Crystal record: Hf10Zn4AlGa (Cmmm)

Hf10Zn4AlGa was derived from Ti5Zn2Al (I4/mmm) by replacing Ti by Hf, then replacing 50% of the Al by Ga in an ordered pattern.

Our DFT code relaxed the cell in r2SCAN, with our DFT code's soft PAW datasets, plane waves to 500 eV, Gaussian smearing of 0.1 eV. A copy was also relaxed with the hybrid HSE06 (our DFT code) and PBEsol (our DFT code).

Computing times, on virtual CPUs of a shared AMD EPYC server
Method | k-points | One run
r2SCAN (our DFT code) | 5×5×5 | 92 s on 2 CPUs
r2SCAN (VASP) | 5×5×5 | not given
PBEsol (our DFT code) | 5×5×5 | 1.9 min on 1 CPU
OFR2 (VASP) | 5×5×5 | not given
r2SCAN+rVV10 (our DFT code) | 5×5×5 | 54 s on 2 CPUs
HSE06 (our DFT code) | 5×5×5 | 66 s on 16 CPUs
One run is the wall time to compute the 16-atom cell from scratch, at fixed geometry with those k-points, plus any analysis of its bands, orbitals and charges, which differs between methods.

HSE06 tends to make a metal's bands too wide and its moments too large, so a GGA is often nearer to measurement. The density of states is a broadened average over interpolated bands, and can be 20% or more from the value at the Fermi level itself. The k-mesh alone can make changes of about 3% in the density of states, so its trend here is hardly resolved.

The crystal is orthorhombic (Cmmm). Its primitive cell in extended XYZ format, in Å:
16
Lattice="4.2944 4.2944 0 4.2936 -4.2936 0 -2.1472 -2.1472 -8.203" pbc="T T T"
Ga 2.147 2.147 0
Al 2.147 -2.147 0
Hf 0 0 0
Hf 4.294 0 0
Hf 2.146 0 -6.042
Hf 2.148 -4.294 -6.042
Hf 4.293 2.147 -2.161
Hf 4.295 -2.147 -2.161
Hf 0 -2.146 -6.042
Hf 4.294 -2.148 -6.042
Hf 2.147 0.002 -2.161
Hf 6.441 -0.001 -2.161
Zn 2.147 2.147 -4.092
Zn 2.147 -2.147 -4.09
Zn 4.294 0 -4.113
Zn 0 0 -4.111

At 0 K, PBEsol finds no imaginary vibration at the zone centre.

Property | r2SCAN | HSE06 | PBEsol
Formation energy (eV/atom) | −0.219 | −0.174 | −0.228
Volume per atom (Å³) | 18.91 | 19.34 | 18.43
Bulk modulus (GPa) | n/a | n/a | 117
Density of states within 0.4 eV of E_F (states/eV per atom) | 0.76 | 0.66 | 0.78
Shear modulus (GPa) | n/a | n/a | 51
Debye temperature from elasticity (K) | n/a | n/a | 259

It has no band gap in r2SCAN, and the states at the Fermi level are mainly Hf d. It has none in HSE06 either.